Relaxed structures: MnCoPdNi

Biaxial strain was applied to MnCoPdNi in the (001) plane. Positive strain is tensile. Indices refer to the conventional cell of the ordered crystal (Pmm2). The atoms and the rest of the lattice relaxed, so that the only stress is the imposed one.

MnCoPdNi (Pmm2), spin-polarized, relaxed in LDA (VASP):
{"group": "Pmm2", "cell": {"a": 2.562, "b": 3.537, "c": 5.095}, "sites": [["Co", "1a", 0, 0, 0.0214], ["Mn", "1a", 0, 0, 0.4821], ["Ni", "1d", 0.5, 0.5, 0.2436], ["Pd", "1d", 0.5, 0.5, 0.7529]]}

MnCoPdNi (Pmm2), -1% biaxial strain in the (001) plane, spin-polarized, relaxed in PBE (Quantum ESPRESSO):
{"group": "Pmm2", "cell": {"a": 2.655, "b": 3.57, "c": 5.348}, "sites": [["Co", "1a", 0, 0, 0.0237], ["Mn", "1a", 0, 0, 0.483], ["Ni", "1d", 0.5, 0.5, 0.2387], ["Pd", "1d", 0.5, 0.5, 0.7546]]}

MnCoPdNi (Pmm2), -1% biaxial strain in the (001) plane, spin-polarized, relaxed in LDA (VASP):
{"group": "Pmm2", "cell": {"a": 2.537, "b": 3.501, "c": 5.128}, "sites": [["Co", "1a", 0, 0, 0.0229], ["Mn", "1a", 0, 0, 0.4807], ["Ni", "1d", 0.5, 0.5, 0.244], ["Pd", "1d", 0.5, 0.5, 0.7525]]}

MnCoPdNi (Pmm2), -2% biaxial strain in the (001) plane, spin-polarized, relaxed in PBE (Quantum ESPRESSO):
{"group": "Pmm2", "cell": {"a": 2.628, "b": 3.534, "c": 5.399}, "sites": [["Co", "1a", 0, 0, 0.0253], ["Mn", "1a", 0, 0, 0.4818], ["Ni", "1d", 0.5, 0.5, 0.238], ["Pd", "1d", 0.5, 0.5, 0.7549]]}

MnCoPdNi (Pmm2), -2% biaxial strain in the (001) plane, spin-polarized, relaxed in LDA (VASP) (doubtful):
{"group": "Pmm2", "cell": {"a": 2.512, "b": 3.466, "c": 5.159}, "sites": [["Co", "1a", 0, 0, 0.0245], ["Mn", "1a", 0, 0, 0.479], ["Ni", "1d", 0.5, 0.5, 0.2447], ["Pd", "1d", 0.5, 0.5, 0.7518]]}

MnCoPdNi (Pmm2), -3% biaxial strain in the (001) plane, spin-polarized, relaxed in PBE (Quantum ESPRESSO):
{"group": "Pmm2", "cell": {"a": 2.601, "b": 3.498, "c": 5.456}, "sites": [["Co", "1a", 0, 0, 0.0268], ["Mn", "1a", 0, 0, 0.4805], ["Ni", "1d", 0.5, 0.5, 0.2375], ["Pd", "1d", 0.5, 0.5, 0.7552]]}

MnCoPdNi (Pmm2), -3% biaxial strain in the (001) plane, spin-polarized, relaxed in LDA (VASP) (doubtful):
{"group": "Pmm2", "cell": {"a": 2.486, "b": 3.43, "c": 5.139}, "sites": [["Co", "1a", 0, 0, 0.0288], ["Mn", "1a", 0, 0, 0.4711], ["Ni", "1d", 0.5, 0.5, 0.2507], ["Pd", "1d", 0.5, 0.5, 0.7494]]}

MnCoPdNi (Pmm2), -3% biaxial strain in the (001) plane, other dimensions held, spin-polarized, relaxed in PBE (Quantum ESPRESSO):
{"group": "Pmm2", "cell": {"a": 2.601, "b": 3.498, "c": 5.302}, "sites": [["Co", "1a", 0, 0, 0.0237], ["Mn", "1a", 0, 0, 0.482], ["Ni", "1d", 0.5, 0.5, 0.2397], ["Pd", "1d", 0.5, 0.5, 0.7546]]}

MnCoPdNi (Pmm2), -3% biaxial strain in the (001) plane, other dimensions held, spin-polarized, relaxed in LDA (VASP) (doubtful):
{"group": "Pmm2", "cell": {"a": 2.486, "b": 3.43, "c": 5.096}, "sites": [["Co", "1a", 0, 0, 0.0282], ["Mn", "1a", 0, 0, 0.4717], ["Ni", "1d", 0.5, 0.5, 0.2506], ["Pd", "1d", 0.5, 0.5, 0.7495]]}
